Relaxed structures: RhCoRu2Ni2

Hydrostatic pressure was applied to RhCoRu2Ni2. The atoms and the lattice relaxed at each pressure.

RhCoRu2Ni2 (Cm), spin-polarized, relaxed in PBEsol:
{"group": "Cm", "cell": {"a": 5.215, "b": 8.288, "c": 6.784, "beta": 101.05}, "sites": [["Co", "2a", 0.0315, 0.5, 0.111], ["Co", "2a", 0.3527, 0.5, 0.4396], ["Ni", "4b", 0.3044, 0.2523, 0.2164], ["Ni", "4b", 0.4735, 0.2503, 0.8965], ["Rh", "4b", 0.1377, 0.2484, 0.5518], ["Ru", "2a", 0.0286, 0, 0.1144], ["Ru", "2a", 0.1931, 0.5, 0.785], ["Ru", "2a", 0.1984, 0, 0.7876], ["Ru", "2a", 0.3645, 0, 0.4329]]}

RhCoRu2Ni2 (Cm), spin-polarized, relaxed in HSE06 (doubtful):
{"group": "Cm", "cell": {"a": 5.259, "b": 8.587, "c": 6.911, "beta": 101.36}, "sites": [["Co", "2a", 0.0336, 0.5, 0.1121], ["Co", "2a", 0.3578, 0.5, 0.4409], ["Ni", "4b", 0.3072, 0.2513, 0.2164], ["Ni", "4b", 0.4735, 0.2504, 0.8938], ["Rh", "4b", 0.1366, 0.2535, 0.5528], ["Ru", "2a", 0.0279, 0, 0.113], ["Ru", "2a", 0.1937, 0, 0.7874], ["Ru", "2a", 0.1961, 0.5, 0.7835], ["Ru", "2a", 0.3563, 0, 0.4371]]}

RhCoRu2Ni2 (Cm), at 4 GPa, spin-polarized, relaxed in PBEsol:
{"group": "Cm", "cell": {"a": 5.191, "b": 8.249, "c": 6.751, "beta": 101.04}, "sites": [["Co", "2a", 0.0315, 0.5, 0.1111], ["Co", "2a", 0.3529, 0.5, 0.4397], ["Ni", "4b", 0.3041, 0.2523, 0.2161], ["Ni", "4b", 0.4735, 0.2501, 0.8967], ["Rh", "4b", 0.1379, 0.2482, 0.5517], ["Ru", "2a", 0.0281, 0, 0.1147], ["Ru", "2a", 0.1933, 0.5, 0.7849], ["Ru", "2a", 0.1983, 0, 0.7877], ["Ru", "2a", 0.365, 0, 0.4328]]}

RhCoRu2Ni2 (Cm), at 4 GPa, spin-polarized, relaxed in r2SCAN (doubtful):
{"group": "Cm", "cell": {"a": 5.213, "b": 8.331, "c": 6.822, "beta": 101.09}, "sites": [["Co", "2a", 0.0349, 0.5, 0.1148], ["Co", "2a", 0.3526, 0.5, 0.4369], ["Ni", "4b", 0.3056, 0.2523, 0.2157], ["Ni", "4b", 0.4742, 0.2481, 0.8968], ["Rh", "4b", 0.1358, 0.2503, 0.5531], ["Ru", "2a", 0.0325, 0, 0.1135], ["Ru", "2a", 0.1951, 0, 0.7843], ["Ru", "2a", 0.1967, 0.5, 0.7851], ["Ru", "2a", 0.3571, 0, 0.4341]]}

RhCoRu2Ni2 (Cm), at 4 GPa, spin-polarized, relaxed in HSE06 (doubtful):
{"group": "Cm", "cell": {"a": 5.226, "b": 8.524, "c": 6.869, "beta": 101.35}, "sites": [["Co", "2a", 0.0331, 0.5, 0.1124], ["Co", "2a", 0.3586, 0.5, 0.4405], ["Ni", "4b", 0.3065, 0.2514, 0.2159], ["Ni", "4b", 0.4736, 0.2501, 0.8944], ["Rh", "4b", 0.1366, 0.2535, 0.5527], ["Ru", "2a", 0.0275, 0, 0.113], ["Ru", "2a", 0.1944, 0, 0.7878], ["Ru", "2a", 0.1966, 0.5, 0.7836], ["Ru", "2a", 0.3565, 0, 0.4367]]}

RhCoRu2Ni2 (Cm), at 8 GPa, spin-polarized, relaxed in PBEsol:
{"group": "Cm", "cell": {"a": 5.169, "b": 8.213, "c": 6.72, "beta": 101.03}, "sites": [["Co", "2a", 0.0315, 0.5, 0.1112], ["Co", "2a", 0.3531, 0.5, 0.4397], ["Ni", "4b", 0.3038, 0.2524, 0.2159], ["Ni", "4b", 0.4735, 0.2499, 0.8968], ["Rh", "4b", 0.138, 0.2481, 0.5516], ["Ru", "2a", 0.0278, 0, 0.115], ["Ru", "2a", 0.1935, 0.5, 0.7849], ["Ru", "2a", 0.1981, 0, 0.7878], ["Ru", "2a", 0.3655, 0, 0.4327]]}

RhCoRu2Ni2 (Cm), at 8 GPa, spin-polarized, relaxed in r2SCAN (doubtful):
{"group": "Cm", "cell": {"a": 5.188, "b": 8.29, "c": 6.791, "beta": 101.08}, "sites": [["Co", "2a", 0.0346, 0.5, 0.1147], ["Co", "2a", 0.3525, 0.5, 0.4369], ["Ni", "4b", 0.3054, 0.2524, 0.2157], ["Ni", "4b", 0.4742, 0.248, 0.8972], ["Rh", "4b", 0.136, 0.2501, 0.553], ["Ru", "2a", 0.032, 0, 0.1134], ["Ru", "2a", 0.1955, 0, 0.7844], ["Ru", "2a", 0.1965, 0.5, 0.7851], ["Ru", "2a", 0.3577, 0, 0.4338]]}

RhCoRu2Ni2 (Cm), at 8 GPa, spin-polarized, relaxed in HSE06 (doubtful):
{"group": "Cm", "cell": {"a": 5.216, "b": 8.441, "c": 6.835, "beta": 100.35}, "sites": [["Co", "2a", 0.0447, 0.5, 0.115], ["Co", "2a", 0.3611, 0.5, 0.4472], ["Ni", "4b", 0.3094, 0.2525, 0.2161], ["Ni", "4b", 0.4673, 0.2506, 0.8968], ["Rh", "4b", 0.1344, 0.252, 0.5513], ["Ru", "2a", 0.0392, 0, 0.1157], ["Ru", "2a", 0.187, 0.5, 0.7813], ["Ru", "2a", 0.188, 0, 0.7773], ["Ru", "2a", 0.3577, 0, 0.435]]}

RhCoRu2Ni2 (Cm), at 16 GPa, spin-polarized, relaxed in PBEsol:
{"group": "Cm", "cell": {"a": 5.129, "b": 8.146, "c": 6.663, "beta": 101.01}, "sites": [["Co", "2a", 0.0315, 0.5, 0.1114], ["Co", "2a", 0.3535, 0.5, 0.4397], ["Ni", "4b", 0.3033, 0.2525, 0.2156], ["Ni", "4b", 0.4735, 0.2496, 0.8971], ["Rh", "4b", 0.1383, 0.248, 0.5514], ["Ru", "2a", 0.0271, 0, 0.1154], ["Ru", "2a", 0.1939, 0.5, 0.7848], ["Ru", "2a", 0.1978, 0, 0.7878], ["Ru", "2a", 0.3661, 0, 0.4326]]}

RhCoRu2Ni2 (Cm), at 16 GPa, spin-polarized, relaxed in r2SCAN (doubtful):
{"group": "Cm", "cell": {"a": 5.142, "b": 8.218, "c": 6.733, "beta": 101.07}, "sites": [["Co", "2a", 0.0341, 0.5, 0.1144], ["Co", "2a", 0.3526, 0.5, 0.437], ["Ni", "4b", 0.305, 0.2526, 0.2156], ["Ni", "4b", 0.4742, 0.248, 0.8977], ["Rh", "4b", 0.1364, 0.2499, 0.5528], ["Ru", "2a", 0.0312, 0, 0.1134], ["Ru", "2a", 0.196, 0, 0.7847], ["Ru", "2a", 0.1961, 0.5, 0.785], ["Ru", "2a", 0.3589, 0, 0.4333]]}
